Relaxed structures: Sr3HfTi2O9

Biaxial strain was applied to Sr3HfTi2O9 in the (001) plane. Positive strain is tensile. The atoms and the rest of the lattice relaxed, so that the only stress is the imposed one.

Sr3HfTi2O9 (Cmmm), -2% biaxial strain in the (001) plane, relaxed in PBEsol (VASP):
{"group": "Cmmm", "cell": {"a": 5.484, "b": 16.456, "c": 4.028}, "sites": [["Hf", "2c", 0, 0.5, 0.5], ["O", "2b", 0, 0.5, 0], ["O", "4f", 0.25, 0.25, 0.5], ["O", "4i", 0, 0.17, 0], ["O", "8q", 0.2412, 0.0865, 0.5], ["Sr", "2a", 0, 0, 0], ["Sr", "4i", 0, 0.3289, 0], ["Ti", "4j", 0, 0.1686, 0.5]]}

Sr3HfTi2O9 (Cmmm), -1% biaxial strain in the (001) plane, relaxed in PBEsol (VASP):
{"group": "Cmmm", "cell": {"a": 5.54, "b": 16.624, "c": 4.006}, "sites": [["Hf", "2c", 0, 0.5, 0.5], ["O", "2b", 0, 0.5, 0], ["O", "4f", 0.25, 0.25, 0.5], ["O", "4i", 0, 0.1702, 0], ["O", "8q", 0.2413, 0.0864, 0.5], ["Sr", "2a", 0, 0, 0], ["Sr", "4i", 0, 0.3284, 0], ["Ti", "4j", 0, 0.1684, 0.5]]}

Sr3HfTi2O9 (Cmmm), +1% biaxial strain in the (001) plane, relaxed in PBEsol (VASP):
{"group": "Cmmm", "cell": {"a": 5.652, "b": 16.96, "c": 3.964}, "sites": [["Hf", "2c", 0, 0.5, 0.5], ["O", "2b", 0, 0.5, 0], ["O", "4f", 0.25, 0.25, 0.5], ["O", "4i", 0, 0.1704, 0], ["O", "8q", 0.2412, 0.0861, 0.5], ["Sr", "2a", 0, 0, 0], ["Sr", "4i", 0, 0.3273, 0], ["Ti", "4j", 0, 0.1678, 0.5]]}

Sr3HfTi2O9 (Cmmm), +2% biaxial strain in the (001) plane, relaxed in PBEsol (VASP):
{"group": "Cmmm", "cell": {"a": 5.708, "b": 17.128, "c": 3.945}, "sites": [["Hf", "2c", 0, 0.5, 0.5], ["O", "2b", 0, 0.5, 0], ["O", "4f", 0.25, 0.25, 0.5], ["O", "4i", 0, 0.1704, 0], ["O", "8q", 0.2411, 0.086, 0.5], ["Sr", "2a", 0, 0, 0], ["Sr", "4i", 0, 0.3266, 0], ["Ti", "4j", 0, 0.1673, 0.5]]}

Sr3HfTi2O9 (Cmmm), +2% biaxial strain in the (001) plane, other dimensions held, relaxed in PBEsol (VASP):
{"group": "Cmmm", "cell": {"a": 5.708, "b": 17.128, "c": 3.984}, "sites": [["Hf", "2c", 0, 0.5, 0.5], ["O", "2b", 0, 0.5, 0], ["O", "4f", 0.25, 0.25, 0.5], ["O", "4i", 0, 0.1704, 0], ["O", "8q", 0.241, 0.086, 0.5], ["Sr", "2a", 0, 0, 0], ["Sr", "4i", 0, 0.3265, 0], ["Ti", "4j", 0, 0.1673, 0.5]]}
